Relaxed structures: Zr3InN

In Zr3InN, every Zr atom was replaced by Ti or Hf. Each began in the structure of Zr3InN, and the atoms and the lattice relaxed within its symmetry.

Zr3InN (Pmmm), relaxed in PBEsol (our DFT code):
{"group": "Pmmm", "cell": {"a": 3.283, "b": 4.381, "c": 6.323}, "sites": [["In", "1c", 0, 0, 0.5], ["N", "1e", 0, 0.5, 0], ["Zr", "1a", 0, 0, 0], ["Zr", "2t", 0.5, 0.5, 0.2401]]}

Zr3InN (Pmmm), relaxed in SCAN (VASP):
{"group": "Pmmm", "cell": {"a": 3.334, "b": 4.38, "c": 6.369}, "sites": [["In", "1c", 0, 0, 0.5], ["N", "1e", 0, 0.5, 0], ["Zr", "1a", 0, 0, 0], ["Zr", "2t", 0.5, 0.5, 0.2406]]}

Zr3InN (Pmmm), relaxed in mBEEF (VASP):
{"group": "Pmmm", "cell": {"a": 3.323, "b": 4.375, "c": 6.367}, "sites": [["In", "1c", 0, 0, 0.5], ["N", "1e", 0, 0.5, 0], ["Zr", "1a", 0, 0, 0], ["Zr", "2t", 0.5, 0.5, 0.2394]]}

Zr3InN (Pmmm), relaxed in WC (SIESTA):
{"group": "Pmmm", "cell": {"a": 3.291, "b": 4.405, "c": 6.348}, "sites": [["In", "1c", 0, 0, 0.5], ["N", "1e", 0, 0.5, 0], ["Zr", "1a", 0, 0, 0], ["Zr", "2t", 0.5, 0.5, 0.2405]]}

Ti3InN (Pmmm), relaxed in PBEsol (our DFT code):
{"group": "Pmmm", "cell": {"a": 3.066, "b": 4.024, "c": 5.952}, "sites": [["In", "1c", 0, 0, 0.5], ["N", "1e", 0, 0.5, 0], ["Ti", "1a", 0, 0, 0], ["Ti", "2t", 0.5, 0.5, 0.2315]]}

Ti3InN (Pmmm), relaxed in SCAN (VASP):
{"group": "Pmmm", "cell": {"a": 3.096, "b": 4.03, "c": 5.97}, "sites": [["In", "1c", 0, 0, 0.5], ["N", "1e", 0, 0.5, 0], ["Ti", "1a", 0, 0, 0], ["Ti", "2t", 0.5, 0.5, 0.2341]]}

Ti3InN (Pmmm), relaxed in mBEEF (VASP):
{"group": "Pmmm", "cell": {"a": 3.093, "b": 4.019, "c": 5.986}, "sites": [["In", "1c", 0, 0, 0.5], ["N", "1e", 0, 0.5, 0], ["Ti", "1a", 0, 0, 0], ["Ti", "2t", 0.5, 0.5, 0.2334]]}

Ti3InN (Pmmm), relaxed in WC (SIESTA):
{"group": "Pmmm", "cell": {"a": 3.075, "b": 4.044, "c": 5.971}, "sites": [["In", "1c", 0, 0, 0.5], ["N", "1e", 0, 0.5, 0], ["Ti", "1a", 0, 0, 0], ["Ti", "2t", 0.5, 0.5, 0.2318]]}

Hf3InN (Pmmm), relaxed in PBEsol (our DFT code):
{"group": "Pmmm", "cell": {"a": 3.253, "b": 4.312, "c": 6.264}, "sites": [["Hf", "1a", 0, 0, 0], ["Hf", "2t", 0.5, 0.5, 0.2409], ["In", "1c", 0, 0, 0.5], ["N", "1e", 0, 0.5, 0]]}

Hf3InN (Pmmm), relaxed in SCAN (VASP):
{"group": "Pmmm", "cell": {"a": 3.272, "b": 4.288, "c": 6.249}, "sites": [["Hf", "1a", 0, 0, 0], ["Hf", "2t", 0.5, 0.5, 0.2402], ["In", "1c", 0, 0, 0.5], ["N", "1e", 0, 0.5, 0]]}

Hf3InN (Pmmm), relaxed in mBEEF (VASP):
{"group": "Pmmm", "cell": {"a": 3.26, "b": 4.29, "c": 6.259}, "sites": [["Hf", "1a", 0, 0, 0], ["Hf", "2t", 0.5, 0.5, 0.2389], ["In", "1c", 0, 0, 0.5], ["N", "1e", 0, 0.5, 0]]}

Hf3InN (Pmmm), relaxed in WC (SIESTA):
{"group": "Pmmm", "cell": {"a": 3.255, "b": 4.323, "c": 6.279}, "sites": [["Hf", "1a", 0, 0, 0], ["Hf", "2t", 0.5, 0.5, 0.2406], ["In", "1c", 0, 0, 0.5], ["N", "1e", 0, 0.5, 0]]}

Ti3InN (Pmmm), held on the lattice of Zr3InN, relaxed in r2SCAN (our DFT code):
{"group": "Pmmm", "cell": {"a": 3.34, "b": 4.39, "c": 6.39}, "sites": [["In", "1c", 0, 0, 0.5], ["N", "1e", 0, 0.5, 0], ["Ti", "1a", 0, 0, 0], ["Ti", "2t", 0.5, 0.5, 0.2057]]}

Ti3InN (Pmmm), held on the lattice of Zr3InN, relaxed in PBEsol (our DFT code):
{"group": "Pmmm", "cell": {"a": 3.283, "b": 4.381, "c": 6.323}, "sites": [["In", "1c", 0, 0, 0.5], ["N", "1e", 0, 0.5, 0], ["Ti", "1a", 0, 0, 0], ["Ti", "2t", 0.5, 0.5, 0.2071]]}

Ti3InN (Pmmm), held on the lattice of Zr3InN, relaxed in SCAN (VASP):
{"group": "Pmmm", "cell": {"a": 3.334, "b": 4.381, "c": 6.368}, "sites": [["In", "1c", 0, 0, 0.5], ["N", "1e", 0, 0.5, 0], ["Ti", "1a", 0, 0, 0], ["Ti", "2t", 0.5, 0.5, 0.2082]]}

Ti3InN (Pmmm), held on the lattice of Zr3InN, relaxed in mBEEF (VASP):
{"group": "Pmmm", "cell": {"a": 3.323, "b": 4.375, "c": 6.367}, "sites": [["In", "1c", 0, 0, 0.5], ["N", "1e", 0, 0.5, 0], ["Ti", "1a", 0, 0, 0], ["Ti", "2t", 0.5, 0.5, 0.2086]]}

Ti3InN (Pmmm), held on the lattice of Zr3InN, relaxed in WC (SIESTA):
{"group": "Pmmm", "cell": {"a": 3.29, "b": 4.404, "c": 6.348}, "sites": [["In", "1c", 0, 0, 0.5], ["N", "1e", 0, 0.5, 0], ["Ti", "1a", 0, 0, 0], ["Ti", "2t", 0.5, 0.5, 0.2079]]}
